Relaxed structures: CdGa2SnAs4

In CdGa2SnAs4, every Sn atom was replaced by Si, Ge or Pb. Each began in the structure of CdGa2SnAs4, and the atoms and the lattice relaxed within its symmetry.

CdGa2SnAs4 (I-42m), relaxed in LDA (GPAW):
{"group": "I-42m", "cell": {"a": 5.814, "c": 11.642}, "sites": [["As", "8i", 0.2485, 0.2485, 0.8666], ["Cd", "2a", 0, 0, 0], ["Ga", "4d", 0, 0.5, 0.25], ["Sn", "2b", 0, 0, 0.5]]}

CdGa2SnAs4 (I-42m), relaxed in PBE0-1/3 (our DFT code):
{"group": "I-42m", "cell": {"a": 5.864, "c": 11.731}, "sites": [["As", "8i", 0.2485, 0.2485, 0.3659], ["Cd", "2a", 0, 0, 0], ["Ga", "4d", 0, 0.5, 0.25], ["Sn", "2b", 0, 0, 0.5]]}

CdGa2SiAs4 (I-42m), relaxed in LDA (GPAW):
{"group": "I-42m", "cell": {"a": 5.714, "c": 11.121}, "sites": [["As", "8i", 0.2337, 0.2337, 0.3742], ["Cd", "2a", 0, 0, 0], ["Ga", "4d", 0, 0.5, 0.25], ["Si", "2b", 0, 0, 0.5]]}

CdGa2SiAs4 (I-42m), relaxed in PBE0-1/3 (our DFT code):
{"group": "I-42m", "cell": {"a": 5.768, "c": 11.161}, "sites": [["As", "8i", 0.2308, 0.2308, 0.3735], ["Cd", "2a", 0, 0, 0], ["Ga", "4d", 0, 0.5, 0.25], ["Si", "2b", 0, 0, 0.5]]}

CdGa2SiAs4 (I-42m), relaxed in HSE06 (our DFT code):
{"group": "I-42m", "cell": {"a": 5.79, "c": 11.207}, "sites": [["As", "8i", 0.231, 0.231, 0.3736], ["Cd", "2a", 0, 0, 0], ["Ga", "4d", 0, 0.5, 0.25], ["Si", "2b", 0, 0, 0.5]]}

CdGa2GeAs4 (I-42m), relaxed in PBEsol (our DFT code):
{"group": "I-42m", "cell": {"a": 5.791, "c": 11.349}, "sites": [["As", "8i", 0.2383, 0.2383, 0.3711], ["Cd", "2a", 0, 0, 0], ["Ga", "4d", 0, 0.5, 0.25], ["Ge", "2b", 0, 0, 0.5]]}

CdGa2GeAs4 (I-42m), relaxed in LDA (GPAW):
{"group": "I-42m", "cell": {"a": 5.745, "c": 11.275}, "sites": [["As", "8i", 0.2392, 0.2392, 0.3718], ["Cd", "2a", 0, 0, 0], ["Ga", "4d", 0, 0.5, 0.25], ["Ge", "2b", 0, 0, 0.5]]}

CdGa2GeAs4 (I-42m), relaxed in PBE0-1/3 (our DFT code):
{"group": "I-42m", "cell": {"a": 5.796, "c": 11.329}, "sites": [["As", "8i", 0.2362, 0.2362, 0.3711], ["Cd", "2a", 0, 0, 0], ["Ga", "4d", 0, 0.5, 0.25], ["Ge", "2b", 0, 0, 0.5]]}

CdGa2PbAs4 (I-42m), relaxed in PBEsol (our DFT code):
{"group": "I-42m", "cell": {"a": 5.885, "c": 11.959}, "sites": [["As", "8i", 0.2426, 0.2426, 0.863], ["Cd", "2a", 0, 0, 0], ["Ga", "4d", 0, 0.5, 0.25], ["Pb", "2b", 0, 0, 0.5]]}

CdGa2PbAs4 (I-42m), relaxed in LDA (GPAW):
{"group": "I-42m", "cell": {"a": 5.839, "c": 11.832}, "sites": [["As", "8i", 0.2423, 0.2423, 0.864], ["Cd", "2a", 0, 0, 0], ["Ga", "4d", 0, 0.5, 0.25], ["Pb", "2b", 0, 0, 0.5]]}

CdGa2PbAs4 (I-42m), relaxed in PBE0-1/3 (our DFT code):
{"group": "I-42m", "cell": {"a": 5.888, "c": 11.874}, "sites": [["As", "8i", 0.2459, 0.2459, 0.8635], ["Cd", "2a", 0, 0, 0], ["Ga", "4d", 0, 0.5, 0.25], ["Pb", "2b", 0, 0, 0.5]]}

CdGa2GeAs4 (I-42m), held on the lattice of CdGa2SnAs4, relaxed in PBEsol (our DFT code):
{"group": "I-42m", "cell": {"a": 5.859, "c": 11.749}, "sites": [["As", "8i", 0.2385, 0.2385, 0.3714], ["Cd", "2a", 0, 0, 0], ["Ga", "4d", 0, 0.5, 0.25], ["Ge", "2b", 0, 0, 0.5]]}

CdGa2GeAs4 (I-42m), held on the lattice of CdGa2SnAs4, relaxed in LDA (GPAW):
{"group": "I-42m", "cell": {"a": 5.813, "c": 11.643}, "sites": [["As", "8i", 0.2394, 0.2394, 0.372], ["Cd", "2a", 0, 0, 0], ["Ga", "4d", 0, 0.5, 0.25], ["Ge", "2b", 0, 0, 0.5]]}

CdGa2GeAs4 (I-42m), held on the lattice of CdGa2SnAs4, relaxed in PBE0-1/3 (our DFT code):
{"group": "I-42m", "cell": {"a": 5.863, "c": 11.735}, "sites": [["As", "8i", 0.2362, 0.2362, 0.3714], ["Cd", "2a", 0, 0, 0], ["Ga", "4d", 0, 0.5, 0.25], ["Ge", "2b", 0, 0, 0.5]]}
